NbW2Au3 (P4/mmm)

NbW2Au3 was derived from NbW2Ir3 (P4/mmm) by replacing Ir by Au.

Method
The geometry is from r2SCAN (500 eV cutoff) under symmetry constraints. Values from PBEsol follow a separate relaxation.

Computing times, on virtual CPUs of a shared AMD EPYC server
Method | k-points | One run
r2SCAN | 13×13×3 | 35 s on 1 CPU
PBEsol | 13×13×3 | 25 s on 1 CPU
r2SCAN+SOC | 13×13×3 | 48 s on 2 CPUs
HSE06 | 11×11×3 | 34 s on 6 CPUs
PBEsol+DMFT (w2dynamics) | 14×14×4 | not given
One run is the wall time to compute the 6-atom cell from scratch, at fixed geometry with those k-points, plus any analysis of its bands, orbitals and charges, which differs between methods. DMFT's k-points and times are for primitive cells, which can have fewer atoms, and one run covers its bands and all the iterations of its loop.

The plasma energy is the unscreened one, from the bands' slopes on the Fermi surface, which was sampled on a fine grid of its own, and not on the k-mesh. It is not the plasmon's energy, which is shifted by transitions between bands. Among metals that have been measured, Drude fits to optical data mostly come within 10% of such values for simple and noble metals. They are up to about 40% lower for transition metals and their compounds, and lower still for strongly correlated ones. The mean over directions is a root mean square. Spin-orbit coupling can matter with Au and W: in tests on metals with 5d elements, it lowered the plasma energy by 5% typically and 17% at most. The product ρλ of resistivity and mean free path follows from the Fermi surface alone, which was sampled on a fine grid of its own, and not on the k-mesh. It assumes one mean free path λ for all electrons, and gives neither ρ nor λ by itself. The smaller it is, the less resistivity a thin film's or wire's surfaces add. As a guide to real films it is rough: among metals that have been measured, fits to resistivity against thickness match it for some, and are larger for most, at times tenfold. The mean over directions is a harmonic one, and can be far from the value in any one direction: here the values in the basal plane and along c differ by a factor of up to 3.0. Spin-orbit coupling can matter with Au and W: in tests on W and Pt, it raised ρλ by 10 to 25%.

Structure
The crystal is tetragonal (P4/mmm). Its primitive cell in extended XYZ format, in Å:
6
Lattice="2.7648 0 0 0 2.7648 0 0 0 13.0244" pbc="T T T"
Nb 0 0 0
W 0 0 4.371
W 0 0 8.653
Au 1.382 1.382 6.512
Au 1.382 1.382 2.221
Au 1.382 1.382 10.804

Stability
At 0 K, PBEsol finds no imaginary vibration at the zone centre, though the machine-learned potential PET-OMat-S finds it unstable, with imaginary vibration in a supercell of 24 atoms (down to 57i cm⁻¹). In r2SCAN it is unstable against its elements.

Properties
Formation energy (eV/atom): r2SCAN gives 0.299, PBEsol gives 0.225
Volume per atom (Å³): r2SCAN gives 16.59, PBEsol gives 16.28
Drude plasma energy (mean over directions), in eV: r2SCAN gives 6.64, PBEsol gives 6.74
Resistivity times mean free path, ρλ (mean over directions), in 10⁻¹⁶ Ω m²: r2SCAN gives 7.00, PBEsol gives 6.59

It has no band gap in r2SCAN. It has none in HSE06 either. Dynamical mean-field theory (PBEsol+DMFT in w2dynamics; U = 3 eV and J = 0.48 eV on Nb d) describes the paramagnet at 600 K. Such results depend on U and J. The paramagnet is a Fermi liquid. It has a mass enhancement of 1.0 and no large unscreened d moment.